Relaxed structures: HfZrS4

Biaxial strain was applied to HfZrS4 in the (100) plane. Positive strain is tensile. Indices refer to the conventional cell of the ordered crystal (C2/m). On the hexagonal axes of the simpler crystal in which Zr and Hf aren't told apart, (100) is of the type {0001}. The atoms and the rest of the lattice relaxed, so that the only stress is the imposed one.

HfZrS4 (C2/m), -1% biaxial strain in the (100) plane, relaxed in PBE+D3(BJ) (VASP):
{"group": "C2/m", "cell": {"a": 13.075, "b": 3.581, "c": 6.2, "beta": 118.29}, "sites": [["Hf", "2d", 0, 0.5, 0.5], ["S", "4i", 0.1278, 0, 0.4637], ["S", "4i", 0.1283, 0.5, 0.959], ["Zr", "2a", 0, 0, 0]]}

HfZrS4 (C2/m), -0.5% biaxial strain in the (100) plane, relaxed in PBE+D3(BJ) (VASP):
{"group": "C2/m", "cell": {"a": 13.072, "b": 3.599, "c": 6.231, "beta": 118.46}, "sites": [["Hf", "2d", 0, 0.5, 0.5], ["S", "4i", 0.1273, 0, 0.4632], ["S", "4i", 0.1278, 0.5, 0.9585], ["Zr", "2a", 0, 0, 0]]}

HfZrS4 (C2/m), +0.5% biaxial strain in the (100) plane, relaxed in PBE+D3(BJ) (VASP):
{"group": "C2/m", "cell": {"a": 13.062, "b": 3.635, "c": 6.293, "beta": 118.79}, "sites": [["Hf", "2d", 0, 0.5, 0.5], ["S", "4i", 0.1264, 0, 0.4623], ["S", "4i", 0.1268, 0.5, 0.9575], ["Zr", "2a", 0, 0, 0]]}

HfZrS4 (C2/m), +1% biaxial strain in the (100) plane, relaxed in PBE+D3(BJ) (VASP):
{"group": "C2/m", "cell": {"a": 13.056, "b": 3.653, "c": 6.325, "beta": 118.96}, "sites": [["Hf", "2d", 0, 0.5, 0.5], ["S", "4i", 0.1259, 0, 0.4619], ["S", "4i", 0.1263, 0.5, 0.9569], ["Zr", "2a", 0, 0, 0]]}

HfZrS4 (C2/m), +1% biaxial strain in the (100) plane, other dimensions held, relaxed in PBE+D3(BJ) (VASP):
{"group": "C2/m", "cell": {"a": 13.097, "b": 3.653, "c": 6.325, "beta": 118.87}, "sites": [["Hf", "2d", 0, 0.5, 0.5], ["S", "4i", 0.1255, 0, 0.4615], ["S", "4i", 0.1259, 0.5, 0.9565], ["Zr", "2a", 0, 0, 0]]}
